Relaxed structures: BiInSe3

Films of BiInSe3 with (100) faces were cut to different thicknesses. Each has the bulk's composition, and bare surfaces. Indices refer to the conventional cell of the ordered crystal (Pnma). The in-plane lattice was held at the bulk's, and all atoms relaxed.

The (100) surface of BiInSe3 (Pnma), 4.9 Å film, relaxed in HSE06:
10
Lattice="4.112 0 0 0 14.0408 0 0 0 16.8514" pbc="T T F"
Se 1.028 0.087 6.721
Se 3.084 6.912 6.732
In 3.084 1.41 7.944
Bi 1.028 8.63 7.878
Se 1.028 3.362 8.221
Se 3.084 10.679 8.631
In 1.028 12.631 8.907
Bi 3.084 5.411 8.973
Se 1.028 7.129 10.119
Se 3.084 13.954 10.13

The (100) surface of BiInSe3 (Pnma), 4.9 Å film, relaxed in PBEsol:
10
Lattice="4.0779 0 0 0 13.483 0 0 0 16.8514" pbc="T T F"
Se 3.058 6.72 6.709
Se 1.019 13.323 6.694
In 3.058 1.306 7.772
Se 1.019 3.254 7.759
Bi 1.019 8.361 7.977
Bi 3.058 5.122 8.874
Se 3.058 10.229 9.092
In 1.019 12.177 9.079
Se 1.019 6.763 10.142
Se 3.058 0.16 10.158

The (100) surface of BiInSe3 (Pnma), 4.9 Å film, relaxed in r2SCAN:
10
Lattice="4.1095 0 0 0 13.9108 0 0 0 16.8514" pbc="T T F"
Se 1.027 0.011 6.701
Se 3.082 6.831 6.723
In 3.082 1.384 7.889
Bi 1.027 8.566 7.872
Se 1.027 3.336 8.114
Se 3.082 10.575 8.738
Bi 3.082 5.345 8.98
In 1.027 12.527 8.963
Se 1.027 7.08 10.129
Se 3.082 13.9 10.15

The (100) surface of BiInSe3 (Pnma), 14.7 Å film, relaxed in HSE06:
30
Lattice="4.112 0 0 0 14.0408 0 0 0 26.6658" pbc="T T F"
Se 1.028 7.621 3.645
Bi 3.084 7.64 5.39
Se 3.084 10.38 5.674
Se 1.028 13.526 7.394
Bi 1.028 10.569 7.628
Se 1.028 7.649 8.134
In 3.084 0.21 8.819
Se 3.084 2.817 9.181
In 3.084 8.205 9.891
Se 3.084 10.845 9.872
In 1.028 2.012 10.881
Se 3.084 0.12 11.458
Se 1.028 8.002 11.746
Bi 1.028 10.67 12.19
Se 1.028 3.957 12.629
Se 3.084 10.084 14.037
Bi 3.084 3.371 14.476
Se 3.084 6.039 14.92
Se 1.028 13.921 15.208
In 3.084 12.029 15.785
Se 1.028 3.196 16.793
In 1.028 5.836 16.775
Se 1.028 11.224 17.485
In 1.028 13.831 17.847
Se 3.084 6.392 18.532
Bi 3.084 3.472 19.038
Se 3.084 0.515 19.272
Se 1.028 3.661 20.992
Bi 1.028 6.401 21.275
Se 3.084 6.42 23.021

The (100) surface of BiInSe3 (Pnma), 14.7 Å film, relaxed in PBEsol:
30
Lattice="4.0779 0 0 0 13.483 0 0 0 26.6658" pbc="T T F"
Se 1.019 7.189 3.588
Bi 3.058 7.272 5.355
Se 3.058 10.039 5.512
Se 1.019 13.122 7.433
Bi 1.019 10.187 7.478
Se 1.019 7.248 7.964
In 3.058 0.115 8.985
Se 3.058 2.726 9.45
In 3.058 7.804 9.749
Se 3.058 10.466 9.696
In 1.019 1.897 11.107
Se 1.019 7.664 11.592
Se 3.058 13.43 11.64
Bi 1.019 10.397 11.978
Se 1.019 3.813 12.865
Se 3.058 9.67 13.801
Bi 3.058 3.086 14.687
Se 1.019 0.053 15.025
Se 3.058 5.819 15.074
In 3.058 11.586 15.559
In 1.019 5.679 16.917
Se 1.019 3.016 16.97
Se 1.019 10.757 17.216
In 1.019 13.368 17.681
Se 3.058 6.235 18.702
Se 3.058 0.361 19.233
Bi 3.058 3.296 19.187
Se 1.019 3.444 21.154
Bi 1.019 6.211 21.311
Se 3.058 6.294 23.077

The (100) surface of BiInSe3 (Pnma), 14.7 Å film, relaxed in r2SCAN:
30
Lattice="4.1095 0 0 0 13.9108 0 0 0 26.6658" pbc="T T F"
Se 1.027 7.521 3.578
Bi 3.082 7.523 5.334
Se 3.082 10.278 5.638
Se 1.027 13.386 7.433
Bi 1.027 10.432 7.607
Se 1.027 7.482 8.104
In 3.082 0.142 8.898
Se 3.082 2.768 9.224
In 3.082 8.026 9.875
Se 3.082 10.687 9.855
In 1.027 1.976 10.932
Se 3.082 0.07 11.545
Se 1.027 7.841 11.744
Bi 1.027 10.533 12.175
Se 1.027 3.966 12.627
Se 3.082 9.945 14.039
Bi 3.082 3.378 14.491
Se 3.082 6.07 14.922
Se 1.027 13.841 15.121
In 3.082 11.935 15.734
Se 1.027 3.224 16.811
In 1.027 5.885 16.79
Se 1.027 11.143 17.442
In 1.027 13.769 17.768
Se 3.082 6.429 18.562
Bi 3.082 3.479 19.059
Se 3.082 0.525 19.233
Se 1.027 3.633 21.028
Bi 1.027 6.388 21.332
Se 3.082 6.39 23.088
